Mg2Zn4S2Te3Se (C2)

This crystal was derived from MgZn2SSe2 (Imm2; itself made from ZnSe by substitution) by replacing 75% of the Se by Te in an ordered pattern.

How was it computed?
We optimised the atoms and lattice with plane-wave r2SCAN in our DFT code, keeping the symmetry. We then ran the hybrid HSE06 (our DFT code) on the result. For comparison we relaxed it with PBEsol (our DFT code).

Computing times, on virtual CPUs of a shared AMD EPYC server
Method | k-points | One run
r2SCAN (our DFT code) | 5×5×5 | 2.7 min on 1 CPU
PBEsol (our DFT code) | 5×5×5 | 1.7 min on 1 CPU
MGGAC (VASP) | 5×5×5 | not given
HISS (our DFT code) | 3×3×3 | 67 s on 2 CPUs
HSE06 (our DFT code) | 3×3×3 | 70 s on 2 CPUs
One run is the wall time to compute the 12-atom cell from scratch, at fixed geometry with those k-points, plus any analysis of its bands, orbitals and charges, which differs between methods.

Spin-orbit coupling is left out of the properties listed below, though the crystal holds Te. The formation energy's elemental references include the S8 molecule.

Where are the atoms?
The crystal is monoclinic (C2). Its primitive cell in POSCAR format:
Mg2Zn4S2Te3Se
1.0
4.1697 4.1981 0
4.168 -4.1964 0
-2.0849 -2.099 -8.7908
Mg S Zn Te Se
2 2 4 3 1
Direct
0.8324 0.5129 0.6442
0.3119 0.9871 0.6442
0.9987 0.25 0.4974
0.4965 0.75 0.4931
0.0089 0.9876 0.9966
0.4877 0.5124 0.9966
0.6781 0.0056 0.3549
0.1767 0.4944 0.3549
0.3379 0.25 0.1758
0.8395 0.75 0.1789
0.6661 0.25 0.8323
0.1657 0.75 0.8313

What does the calculation predict?
Property | Method and value
Band gap (eV) | r2SCAN gives 1.74, HSE06 gives 2.19, PBEsol gives 1.16
Formation energy (eV/atom) | r2SCAN gives −0.914, PBEsol gives −0.726
Volume per atom (Å³) | r2SCAN gives 25.64, PBEsol gives 25.19
Mean static permittivity | r2SCAN gives 9.1
Bulk modulus (GPa) | PBEsol gives 54

In r2SCAN the gap is direct in this ordered cell; the valence edge is mainly Te p.

What is known of its stability?
At 0 K, r2SCAN finds no imaginary vibration at the zone centre.